Computed properties of Co2HfSn2 (I4/mmm)

This crystal was built from Co2HfSi2 (I4/mmm) by replacing Si by Sn.

How was it computed?
We optimised the atoms and lattice with plane-wave PBEsol in GPAW, keeping the symmetry. We then ran LAK (VASP) on the result. For comparison we relaxed it with the machine-learned potential PET-OMat-S.

Computing times, on virtual CPUs of a shared server
Method | k-points | One run
PBEsol (GPAW) | 10×10×10 | 2 min on 6 CPUs
LAK (VASP) | 10×10×10 | not given
PET-OMat-S | n/a | under 1 s on 1 CPU
One run is the wall time to compute the 5-atom cell from scratch, at fixed geometry with those k-points, plus any analysis of its bands, orbitals and charges, which differs between methods.

A machine-learned potential finds that this structure, once disturbed, distorts and gains at least 229 meV per atom. The density of states is a broadened average over interpolated bands, and can be 20% or more from the value at the Fermi level itself. The properties listed below are for a state with no moment on Co.

What does the calculation predict?
Property | PBEsol | PET-OMat-S | LAK
Formation energy (eV/atom) | 0.039 | 0.108 | n/a
Volume per atom (Å³) | 17.30 | 18.03 | n/a
Density of states at E_F (states/eV per atom) | 0.78 | n/a | 0.56

It has no band gap in PBEsol, and the states at the Fermi level are mainly Co d and Hf d.

What is known of its stability?
At 0 K, PET-OMat-S finds it unstable against strain. In PBEsol it is unstable against its elements.

Where are the atoms?
The crystal is tetragonal, I4/mmm (No. 139), with a = 3.956 Å, c = 11.053 Å. Its sites are Sn 4e (0, 0, 0.3782); Co 4d (0, 1/2, 1/4); Hf 2a (0, 0, 0).